Relaxed structures: Cd2SSe

In Cd2SSe, every Cd atom was replaced by Mg, Zn, Hg or Pb. Each began in the structure of Cd2SSe, and the atoms and the lattice relaxed within its symmetry.

Cd2SSe (P-4m2), relaxed in r2SCAN+rVV10 (VASP):
{"group": "P-4m2", "cell": {"a": 4.233, "c": 5.98}, "sites": [["Cd", "2g", 0, 0.5, 0.2621], ["S", "1c", 0.5, 0.5, 0.5], ["Se", "1a", 0, 0, 0]]}

Mg2SSe (P-4m2), relaxed in AM05 (SIESTA):
{"group": "P-4m2", "cell": {"a": 4.137, "c": 5.833}, "sites": [["Mg", "2g", 0, 0.5, 0.2622], ["S", "1c", 0.5, 0.5, 0.5], ["Se", "1a", 0, 0, 0]]}

Zn2SSe (P-4m2), relaxed in AM05 (SIESTA):
{"group": "P-4m2", "cell": {"a": 3.885, "c": 5.498}, "sites": [["S", "1c", 0.5, 0.5, 0.5], ["Se", "1a", 0, 0, 0], ["Zn", "2g", 0, 0.5, 0.2658]]}

Hg2SSe (P-4m2), relaxed in r2SCAN+rVV10 (VASP):
{"group": "P-4m2", "cell": {"a": 4.268, "c": 6.036}, "sites": [["Hg", "2g", 0, 0.5, 0.2624], ["S", "1c", 0.5, 0.5, 0.5], ["Se", "1a", 0, 0, 0]]}

Hg2SSe (P-4m2), relaxed in AM05 (SIESTA):
{"group": "P-4m2", "cell": {"a": 4.234, "c": 5.954}, "sites": [["Hg", "2g", 0, 0.5, 0.2643], ["S", "1c", 0.5, 0.5, 0.5], ["Se", "1a", 0, 0, 0]]}

Pb2SSe (P-4m2), unstable to distortion according to a learned potential, relaxed in PBEsol (VASP):
{"group": "P-4m2", "cell": {"a": 4.722, "c": 6.626}, "sites": [["Pb", "2g", 0, 0.5, 0.2638], ["S", "1c", 0.5, 0.5, 0.5], ["Se", "1a", 0, 0, 0]]}

Pb2SSe (P-4m2), unstable to distortion according to a learned potential, relaxed in AM05 (SIESTA):
{"group": "P-4m2", "cell": {"a": 4.748, "c": 6.688}, "sites": [["Pb", "2g", 0, 0.5, 0.2634], ["S", "1c", 0.5, 0.5, 0.5], ["Se", "1a", 0, 0, 0]]}

Hg2SSe (P-4m2), held on the lattice of Cd2SSe, relaxed in PBEsol (VASP):
{"group": "P-4m2", "cell": {"a": 4.215, "c": 5.96}, "sites": [["Hg", "2g", 0, 0.5, 0.2628], ["S", "1c", 0.5, 0.5, 0.5], ["Se", "1a", 0, 0, 0]]}

Hg2SSe (P-4m2), held on the lattice of Cd2SSe, relaxed in AM05 (SIESTA):
{"group": "P-4m2", "cell": {"a": 4.211, "c": 5.942}, "sites": [["Hg", "2g", 0, 0.5, 0.2646], ["S", "1c", 0.5, 0.5, 0.5], ["Se", "1a", 0, 0, 0]]}
